Relaxed structures: B2NP

Films of B2NP with (11-20) faces were cut to different thicknesses. Each has the bulk's composition, and bare surfaces. Indices refer to the conventional cell of the ordered crystal (R3m). On the cubic axes of the simpler crystal in which N and P aren't told apart, (11-20) is of the type {110}. The in-plane lattice was held at the bulk's, and all atoms relaxed.

The (11-20) surface of B2NP (R3m), 4.3 Å film, relaxed in PBEsol (VASP):
12
Lattice="5.0871 -0.0001 0 -1.6457 4.7338 0 0 0 15.8932" pbc="T T F"
P 0.878 2.905 6.145
N 4.097 0.702 6.698
B 1.198 4.711 6.674
B 4.267 2.174 6.89
B 4.883 0.006 7.947
P 1.599 0.658 7.947
B 1.807 2.565 7.947
N 3.339 3.006 7.947
B 4.267 2.174 9.003
N 4.097 0.702 9.195
B 1.198 4.711 9.22
P 0.878 2.905 9.748

The (11-20) surface of B2NP (R3m), 7.2 Å film, relaxed in PBEsol (VASP):
20
Lattice="5.0871 -0.0001 0 -1.6457 4.7338 0 0 0 18.7864" pbc="T T F"
P 0.883 2.884 6.089
B 1.219 4.671 6.674
N 4.124 0.685 6.851
B 4.28 2.176 6.983
B 1.845 2.495 7.83
P 1.646 0.63 7.877
N 3.361 2.973 7.992
B 3.267 4.728 8.017
B 2.698 0.125 9.393
N 4.196 0.571 9.393
B 4.073 2.343 9.393
P 0.86 2.996 9.393
N 3.361 2.973 10.794
B 3.267 4.728 10.769
P 1.646 0.63 10.909
B 1.845 2.495 10.957
B 4.28 2.176 11.803
N 4.124 0.685 11.936
B 1.219 4.671 12.112
P 0.883 2.884 12.698

The (11-20) surface of B2NP (R3m), 10.1 Å film, relaxed in PBEsol (VASP):
28
Lattice="5.0871 -0.0001 0 -1.6457 4.7338 0 0 0 21.6796" pbc="T T F"
P 0.884 2.874 6.084
B 1.24 4.651 6.686
N 4.134 0.677 6.912
B 4.291 2.174 7.029
B 1.858 2.481 7.808
P 1.661 0.619 7.873
N 3.366 2.972 8.032
B 3.287 4.713 8.06
P 0.865 2.981 9.345
B 2.705 0.102 9.379
N 4.193 0.583 9.483
B 4.087 2.336 9.478
B 4.89 0.007 10.84
P 1.667 0.614 10.84
B 1.875 2.461 10.84
N 3.374 2.948 10.84
N 4.193 0.583 12.197
B 4.087 2.336 12.202
B 2.705 0.102 12.301
P 0.865 2.981 12.335
N 3.366 2.972 13.648
B 3.287 4.713 13.62
P 1.661 0.619 13.806
B 1.858 2.481 13.871
B 4.291 2.174 14.65
N 4.134 0.677 14.768
B 1.24 4.651 14.994
P 0.884 2.874 15.596

The (11-20) surface of B2NP (R3m), 13.0 Å film, relaxed in PBEsol (VASP):
36
Lattice="5.0871 -0.0001 0 -1.6457 4.7338 0 0 0 24.5728" pbc="T T F"
P 0.888 2.869 6.082
B 1.25 4.642 6.694
N 4.143 0.67 6.938
B 4.299 2.17 7.048
B 1.863 2.474 7.805
P 1.671 0.614 7.877
N 3.371 2.969 8.05
B 3.3 4.703 8.077
P 0.87 2.975 9.337
B 2.712 0.093 9.381
N 4.195 0.584 9.525
B 4.094 2.329 9.512
P 1.674 0.608 10.834
B 1.881 2.451 10.82
N 3.374 2.951 10.879
B 3.254 4.728 10.886
B 2.704 0.085 12.286
N 4.191 0.589 12.286
B 4.087 2.344 12.286
P 0.859 2.976 12.286
P 1.674 0.608 13.739
N 3.374 2.951 13.694
B 3.254 4.728 13.687
B 1.881 2.451 13.753
N 4.195 0.584 15.048
B 4.094 2.329 15.061
B 2.712 0.093 15.192
P 0.87 2.975 15.236
N 3.371 2.969 16.523
B 3.3 4.703 16.496
P 1.671 0.614 16.696
B 1.863 2.474 16.768
B 4.299 2.17 17.525
N 4.143 0.67 17.635
B 1.25 4.642 17.879
P 0.888 2.869 18.491
